Computed properties of LaGaSi2 (P-3m1)

LaGaSi2 was built from LaAlSi2 (P-3m1) by replacing Al by Ga.

Our DFT code relaxed the cell in r2SCAN, with our DFT code's soft PAW datasets, plane waves to 500 eV, Gaussian smearing of 0.1 eV. A copy was also relaxed with the hybrid HSE06 (our DFT code), PBEsol (our DFT code) and the machine-learned potential PET-MAD-S 1.6.

Computing times, on virtual CPUs of a shared AMD EPYC server
Method | k-points | One run
r2SCAN (our DFT code) | 11×11×4 | 55 s on 1 CPU
PBEsol (our DFT code) | 11×11×4 | 32 s on 1 CPU
SCAN (VASP) | 11×11×4 | not given
HSE06 (our DFT code) | 9×9×3 | 48 s on 4 CPUs
PET-MAD-S 1.6 | n/a | under 1 s on 1 CPU
One run is the wall time to compute the 8-atom cell from scratch, at fixed geometry with those k-points, plus any analysis of its bands, orbitals and charges, which differs between methods.

HSE06 tends to make a metal's bands too wide and its moments too large, so a GGA is often nearer to measurement. The density of states is a broadened average over interpolated bands, and can be 20% or more from the value at the Fermi level itself.

The crystal is trigonal (P-3m1). Its primitive cell in JSON:
{"lattice_angstrom": [[4.1885, 0.0, 0.0], [-2.0943, 3.6274, 0.0], [0.0, 0.0, 11.3967]], "species": ["Ga", "Ga", "Si", "Si", "Si", "Si", "La", "La"], "fractional": [[0.3333, 0.6667, 0.411], [0.6667, 0.3333, 0.589], [0.3333, 0.6667, 0.0066], [0.6667, 0.3333, 0.9934], [0.3333, 0.6667, 0.6364], [0.6667, 0.3333, 0.3636], [0.0, 0.0, 0.1856], [0.0, 0.0, 0.8144]]}

At 0 K, r2SCAN finds no imaginary vibration at the zone centre, though PET-MAD-S 1.6 finds it unstable against strain.

Property | r2SCAN | HSE06 | PBEsol | PET-MAD-S 1.6
Formation energy (eV/atom) | −0.514 | −0.513 | −0.515 | −0.530
Volume per atom (Å³) | 21.64 | 21.56 | 20.97 | 21.73
Bulk modulus (GPa) | n/a | 77 | 80 | n/a
Density of states at E_F (states/eV per atom) | 0.39 | 0.33 | 0.42 | n/a
Highest phonon at Γ (cm⁻¹) | 325 | 331 | 351 | 342

It has no band gap in r2SCAN. It has none in HSE06 either. LDA in the program GPAW has no result, as it didn't converge within the allowed steps.